Crystal record: Sr2SnO2SeS (Cm)

Sr2SnO2SeS was modelled from Sr2SnO2S2 (C2/m) by replacing 50% of the S by Se in an ordered pattern.

Method
We optimised the atoms and lattice with plane-wave r2SCAN in our DFT code, keeping the symmetry. We then ran the hybrid HSE06 (our DFT code) on the result. For comparison we relaxed it with PBEsol (our DFT code).

Computing times, on virtual CPUs of a shared Intel Xeon server
Method | k-points | One run
r2SCAN (our DFT code) | 7×7×7 | 4.9 min on 1 CPU
PBEsol (our DFT code) | 7×7×7 | 2.4 min on 1 CPU
r2SCAN+D3(BJ)-ATM (our DFT code) | 7×7×7 | 1.7 min on 1 CPU
mTASK (VASP) | 7×7×7 | not given
HSE06 (our DFT code) | 4×4×4 | 2.3 min on 1 CPU
DD-PBE0 (our DFT code) | 4×4×4 | 3.2 min on 1 CPU
One run is the wall time to compute the 7-atom cell from scratch, at fixed geometry with those k-points, plus any analysis of its bands, orbitals and charges, which differs between methods. One run of DD-PBE0 (our DFT code) leaves out the run for its permittivity.

The formation energy's elemental references include the S8 molecule.

Properties
Property | r2SCAN | HSE06 | PBEsol
Band gap (eV) | 2.58 | 3.07 | 1.98
Formation energy (eV/atom) | −2.125 | n/a | −1.952
Volume per atom (Å³) | 20.77 | n/a | 20.32
Mean static permittivity | 17.5 | n/a | 17.9
Bulk modulus (GPa) | n/a | n/a | 59
Harmonic-mean electron mass (m_e) | 0.328 | n/a | 0.279

In r2SCAN the gap is indirect; the valence edge is mainly Se p and S p.

Stability
At 0 K, r2SCAN finds no imaginary vibration at the zone centre. Its r2SCAN energy of mixing from Sr2SnO2S2 and Sr2SnO2Se2 in the C2/m structure is +4 meV/atom.

Structure
Monoclinic, Cm (No. 8), with a = 12.165 Å, b = 3.891 Å, c = 7.172 Å, β = 121.1°
O 2a (0.8185, 0, 0.923), 2a (0.1811, 0, 0.073)
Se 2a (0.5541, 0, 0.306)
S 2a (0.4455, 0, 0.704)
Sr 2a (0.8104, 0, 0.265), 2a (0.1919, 0, 0.737)
Sn 2a (0.9986, 0, 0.992)

Sr has 3 O at 2.41 to 2.50 Å; Sn has 2 O at 1.98 to 1.99, 2 S at 2.66 and 2 Se at 2.78 Å.